Computed properties of CoCu2 (P-62m)

CoCu2 was modelled from CoAl2 (P-62m) by replacing Al by Cu.

Structure relaxed by r2SCAN in our DFT code. Relaxed separately: the hybrid HSE06 (our DFT code), PBEsol (our DFT code) and the machine-learned potential PET-OMat-S.

Computing times, on virtual CPUs of a shared AMD EPYC server
Method | k-points | One run
r2SCAN (our DFT code) | 6×6×12 | 2.7 min on 1 CPU
r2SCAN (VASP) | 6×6×12 | not given
PBEsol (our DFT code) | 6×6×12 | 1.7 min on 1 CPU
r2SCAN+rVV10 (our DFT code) | 6×6×12 | 98 s on 1 CPU
mTASK (VASP) | 6×6×12 | not given
HISS (our DFT code) | 6×6×11 | 93 s on 16 CPUs
HSE06 (our DFT code) | 6×6×11 | 2.1 min on 16 CPUs
PET-OMat-S | n/a | under 1 s on 1 CPU
PBEsol+DMFT (w2dynamics) | 18×8×8 | not given
One run is the wall time to compute the 9-atom cell from scratch, at fixed geometry with those k-points, plus any analysis of its bands, orbitals and charges, which differs between methods. DMFT's k-points and times are for primitive cells, which can have fewer atoms, and one run covers its bands and all the iterations of its loop.

A machine-learned potential finds that this structure, once disturbed, distorts and gains at least 48 meV per atom. r2SCAN tends to overstate a metal's moments. HSE06 tends to make a metal's bands too wide and its moments too large, so a GGA is often nearer to measurement. The density of states is a broadened average over interpolated bands, and can be 20% or more from the value at the Fermi level itself. The spins were started parallel, and another order may lie lower.

{"space_group": "P-62m (No. 189)", "abc_angstrom": [6.99, 6.99, 2.421], "angles": [90, 90, 120], "sites": [["Cu", "3f", 0, 0.3563, 0], ["Cu", "3g", 0, 0.6899, 0.5], ["Co", "1a", 0, 0, 0], ["Co", "2d", 0.3333, 0.6667, 0.5]]}

At 0 K, PBEsol finds it unstable, with imaginary vibration at the zone centre (down to 46i cm⁻¹). In r2SCAN it is unstable against its elements.

Property | r2SCAN | HSE06 | PBEsol | PET-OMat-S
Formation energy (eV/atom) | 0.250 | 0.147 | 0.237 | 0.220
Spin moment per atom (μB) | 0.59 | 0.68 | 0.53 | n/a
Volume per atom (Å³) | 11.38 | 12.40 | 11.16 | 11.63
Bulk modulus (GPa) | n/a | n/a | 181 | 154
Density of states at E_F (states/eV per atom) | 1.23 | 0.33 | 1.31 | n/a
Shear modulus (GPa) | n/a | n/a | 44 | 41
Highest phonon at Γ (cm⁻¹) | n/a | n/a | 273 | 258

It has no band gap in r2SCAN, and the states at the Fermi level are mainly Co d. It has none in HISS or HSE06 either. Dynamical mean-field theory (PBEsol+DMFT in w2dynamics; U = 7.3 eV and J = 0.88 eV on Co d) describes the paramagnet at 600 K. Such results depend on U and J. The paramagnet is a metal whose quasiparticles are damped, so its mass enhancement is rough. It has a mass enhancement of 3.1 and unscreened d moments of up to 1.2 μB.